Relaxed structures: Co2PAs

Films of Co2PAs with (010) faces were cut to different thicknesses. Each has the bulk's composition, and bare surfaces. Indices refer to the conventional cell of the ordered crystal (Pmn21). The in-plane lattice was held at the bulk's, and all atoms relaxed.

The (010) surface of Co2PAs (Pmn21), 5.2 Å film, relaxed in PBEsol (GPAW):
8
Lattice="5.5933 0 0 0 3.3137 0 0 0 17.6191" pbc="T T F"
As 2.346 1.657 6.505
Co 1.154 0 7.593
Co 4.421 1.657 7.622
P 3.265 0 8.474
P 0.468 1.657 9.145
Co 1.624 0 9.997
Co 3.951 1.657 10.026
As 5.143 0 11.114

The (010) surface of Co2PAs (Pmn21), 10.4 Å film, relaxed in PBEsol (GPAW):
16
Lattice="5.5933 0 0 0 3.3137 0 0 0 22.8058" pbc="T T F"
As 2.355 1.657 6.528
Co 1.126 0 7.653
Co 4.406 1.657 7.652
P 3.247 0 8.457
P 0.487 1.657 9.05
Co 1.712 0 10.086
Co 3.909 1.657 10.079
As 5.132 0 11.096
As 2.336 1.657 11.71
Co 1.112 0 12.727
Co 4.509 1.657 12.72
P 3.283 0 13.755
P 0.45 1.657 14.348
Co 1.609 0 15.154
Co 3.922 1.657 15.153
As 5.152 0 16.278

The (010) surface of Co2PAs (Pmn21), 15.6 Å film, relaxed in PBEsol (GPAW):
24
Lattice="5.5933 0 0 0 3.3137 0 0 0 27.9925" pbc="T T F"
As 2.364 1.657 6.522
Co 1.128 0 7.647
Co 4.407 1.657 7.664
P 3.245 0 8.453
P 0.497 1.657 9.04
Co 1.723 0 10.093
Co 3.902 1.657 10.098
As 5.135 0 11.092
As 2.314 1.657 11.697
Co 1.078 0 12.793
Co 4.492 1.657 12.759
P 3.275 0 13.72
P 0.478 1.657 14.273
Co 1.696 0 15.234
Co 3.875 1.657 15.199
As 5.11 0 16.296
As 2.339 1.657 16.9
Co 1.105 0 17.895
Co 4.519 1.657 17.899
P 3.293 0 18.953
P 0.448 1.657 19.539
Co 1.61 0 20.329
Co 3.925 1.657 20.345
As 5.161 0 21.471
